YInN2 (P4/mmm)

This crystal was derived from ScInN2 (P4/mmm; itself made from ScN by substitution) by replacing Sc by Y.

Method
We optimised the atoms and lattice with plane-wave PBEsol in VASP, keeping the symmetry. For comparison we relaxed it with the machine-learned potential PET-OMat-S.

Computing times, on virtual CPUs of a shared server
Method | k-points | One run
PBEsol (VASP) | 13×13×9 | not given
r2SCAN (GPAW) | 13×13×9 | 4.9 min on 4 CPUs
PET-OMat-S | n/a | under 1 s on 1 CPU
One run is the wall time to compute the 4-atom cell from scratch, at fixed geometry with those k-points, plus any analysis of its bands, orbitals and charges, which differs between methods.

The density of states is a broadened average over interpolated bands, and can be 20% or more from the value at the Fermi level itself.

Structure
{"space_group": "P4/mmm (No. 123)", "abc_angstrom": [3.372, 3.372, 4.77], "angles": [90, 90, 90], "sites": [["N", "1b", 0, 0, 0.5], ["N", "1c", 0.5, 0.5, 0], ["Y", "1d", 0.5, 0.5, 0.5], ["In", "1a", 0, 0, 0]]}

Properties
Property | PBEsol | PET-OMat-S
Formation energy (eV/atom) | −0.837 | −0.739
Volume per atom (Å³) | 13.56 | 14.03
Bulk modulus (GPa) | 166 | 148
Density of states at E_F (states/eV per atom) | 0.02 | n/a
Shear modulus (GPa) | 108 | 98
Highest phonon at Γ (cm⁻¹) | n/a | 454

It has no band gap in PBEsol. Local-orbital LDA in the program SIESTA disagrees on the formation energy, giving −1.226 eV/atom.

Stability
At 0 K, local-orbital LDA in the program SIESTA finds no imaginary vibration at the zone centre.